Crystal record: Cr3S4 (R-3)

Cr3S4 was built from Mo3Se4 (R-3) by replacing Mo by Cr, then replacing Se by S.

How was it computed?
We optimised the atoms and lattice with plane-wave r2SCAN in VASP, keeping the symmetry. We then ran BEEF-vdW (VASP) on the result. For comparison we relaxed it with PBEsol (Quantum ESPRESSO) and the machine-learned potential SevenNet-0.

Computing times, on virtual CPUs of a shared Intel Xeon server
Method | k-points | One run
r2SCAN (VASP) | 6×6×6 | not given
PBEsol (Quantum ESPRESSO) | 6×6×6 | 2.5 min on 8 CPUs
BEEF-vdW (VASP) | 6×6×6 | not given
SevenNet-0 | n/a | under 1 s on 1 CPU
PBEsol+DMFT (w2dynamics) | 6×6×6 | not given
One run is the wall time to compute the 14-atom cell from scratch, at fixed geometry with those k-points, plus any analysis of its bands, orbitals and charges, which differs between methods. DMFT's k-points and times are for primitive cells, which can have fewer atoms, and one run covers its bands and all the iterations of its loop.

The properties listed below are for a state with no moment on Cr. The formation energy's elemental references include the S8 molecule. BEEF-vdW is a GGA with nonlocal correlation for dispersion forces, fitted with surface chemistry in mind. The density of states is a broadened average over interpolated bands, and can be 20% or more from the value at the Fermi level itself. A review of the runs doubts the density of states, as the average over energy may be far from the value at the Fermi level itself, and can even change the other way.

Where are the atoms?
data_Cr3S4
_symmetry_space_group_name_H-M 'R-3'
_symmetry_Int_Tables_number 148
_cell_length_a 8.764
_cell_length_b 8.764
_cell_length_c 10.169
_cell_angle_alpha 90
_cell_angle_beta 90
_cell_angle_gamma 120
loop_
_atom_site_label
_atom_site_fract_x
_atom_site_fract_y
_atom_site_fract_z
S1 0 0 0.2203
S2 0.0223 0.3813 0.2503
Cr1 0.0139 0.1732 0.3901

What does the calculation predict?
Property | Method and value
Formation energy (eV/atom) | r2SCAN gives −0.614, PBEsol gives −0.770, SevenNet-0 gives −0.691
Volume per atom (Å³) | r2SCAN gives 16.10, PBEsol gives 15.47, SevenNet-0 gives 17.82
Bulk modulus (GPa) | SevenNet-0 gives 39
Density of states within 0.4 eV of E_F (states/eV per atom) | r2SCAN gives 0.64, PBEsol gives 0.63, BEEF-vdW gives 0.71

It has no band gap in r2SCAN, and the states at the Fermi level are mainly Cr d. Dynamical mean-field theory (PBEsol+DMFT in w2dynamics; U = 4.5 eV and J = 0.7 eV on Cr d; a static U of 3 eV on S p) describes the paramagnet at 600 K. Such results depend on U and J, and some true Mott insulators stay metals. The paramagnet is a Fermi liquid. It has a mass enhancement of 1.3 and no large unscreened d moment.

What is known of its stability?
At 0 K, SevenNet-0 finds no imaginary vibration at the zone centre.